Sc5AlN6 (Cmmm)

The starting structure is that of ScN (Fm-3m), with 1/6 of the Sc replaced by Al in one ordered arrangement.

We optimised the atoms and lattice with plane-wave r2SCAN in VASP, keeping the symmetry. For comparison we relaxed it with the hybrid HSE06 (VASP), PBEsol (Quantum ESPRESSO) and the machine-learned potential PET-OMAD-S.

Computing times, on virtual CPUs of a shared Intel Xeon server
Method | k-points | One run
r2SCAN (VASP) | 7×7×6 | not given
r2SCAN (GPAW) | 7×7×6 | 50 min on 8 CPUs
PBEsol (Quantum ESPRESSO) | 7×7×6 | not given
HSE06 (VASP) | 3×3×3 | not given
PET-OMAD-S | n/a | under 1 s on 1 CPU
One run is the wall time to compute the 12-atom cell from scratch, at fixed geometry with those k-points, plus any analysis of its bands, orbitals and charges, which differs between methods. Semilocal runs correct the energies, forces and stresses of HSE06 (VASP) for a coarse k-mesh, and a single run's time leaves them out.

The HSE06 k-mesh is coarse, which can put its gap about 0.1 eV off.

Property | Method and value
Band gap (eV) | r2SCAN gives 0.56, HSE06 gives 1.17, PBEsol gives 0.07
Formation energy (eV/atom) | r2SCAN gives −2.014, HSE06 gives −1.925, PBEsol gives −1.931, PET-OMAD-S gives −1.911
Volume per atom (Å³) | r2SCAN gives 11.02, HSE06 gives 10.94, PBEsol gives 10.74, PET-OMAD-S gives 10.73
Bulk modulus (GPa) | PET-OMAD-S gives 205
Harmonic-mean electron mass (m_e) | r2SCAN gives 0.262
Harmonic-mean hole mass (m_e) | r2SCAN gives 0.34

In r2SCAN the gap is indirect; the valence edge is mainly N p; the conduction edge is mainly Sc d.

At 0 K, PET-OMAD-S finds no imaginary vibration in a supercell of 24 atoms.

Orthorhombic, Cmmm (No. 65), with a = 4.465 Å, b = 13.270 Å, c = 4.463 Å
N 4j (0, 0.3331, 1/2), 4i (0, 0.1580, 0), 2d (0, 0, 1/2), 2b (0, 1/2, 0)
Al 2a (0, 0, 0)
Sc 2c (0, 1/2, 1/2), 4i (0, 0.3356, 0), 4j (0, 0.1641, 1/2)

Sc has 6 N at 2.18 to 2.36 Å; Al has 6 N at 2.10 to 2.23 Å.